Computed properties of MnVBi2 (P-3m1)

This crystal was derived from MnVSb2 (P-3m1; itself made from CrSb by substitution) by replacing Sb by Bi.

PBE: plane-wave DFT (GPAW), gave the structure
SevenNet-0: machine-learned potential, relaxed for itself
r2SCAN: meta-GGA DFT (VASP), at the PBE geometry
LDA: plane-wave DFT (VASP), at the PBE geometry

Computing times, on virtual CPUs of a shared server
Method | k-points | One run
PBE (GPAW) | 11×11×7 | 1.9 min on 8 CPUs
LDA (VASP) | 11×11×7 | not given
r2SCAN (VASP) | 11×11×7 | not given
SevenNet-0 | n/a | under 1 s on 1 CPU
One run is the wall time to compute the 4-atom cell from scratch, at fixed geometry with those k-points, plus any analysis of its bands, orbitals and charges, which differs between methods.

The density of states is a broadened average over interpolated bands, and can be 20% or more from the value at the Fermi level itself. The formation energy's elemental references include antiferromagnetic fcc Mn. The Fermi velocity is from interpolated bands, which at times puts it 10 to 20% too low. The spins were started parallel, and another order may lie lower.

The crystal is trigonal, P-3m1 (No. 164), with a = 4.199 Å, c = 6.026 Å. Its sites are V 1a (0, 0, 0); Mn 1b (0, 0, 1/2); Bi 2d (2/3, 1/3, 0.251).

At 0 K, SevenNet-0 finds no imaginary vibration in a supercell of 32 atoms. In PBE it is unstable against its elements.

Property | Method and value
Formation energy (eV/atom) | PBE gives 0.285, SevenNet-0 gives 0.281
Spin moment per atom (μB) | PBE gives 1.35, r2SCAN gives 1.53, LDA gives 1.25
Volume per atom (Å³) | PBE gives 23.01, SevenNet-0 gives 23.02
Bulk modulus (GPa) | SevenNet-0 gives 56
Density of states at E_F (states/eV per atom) | PBE gives 0.93, r2SCAN gives 0.56, LDA gives 1.09
Mean Fermi velocity (10⁵ m/s) | PBE gives 2.7, r2SCAN gives 3.8, LDA gives 2.2

It has no band gap in PBE, and the states at the Fermi level are mainly V d and Mn d.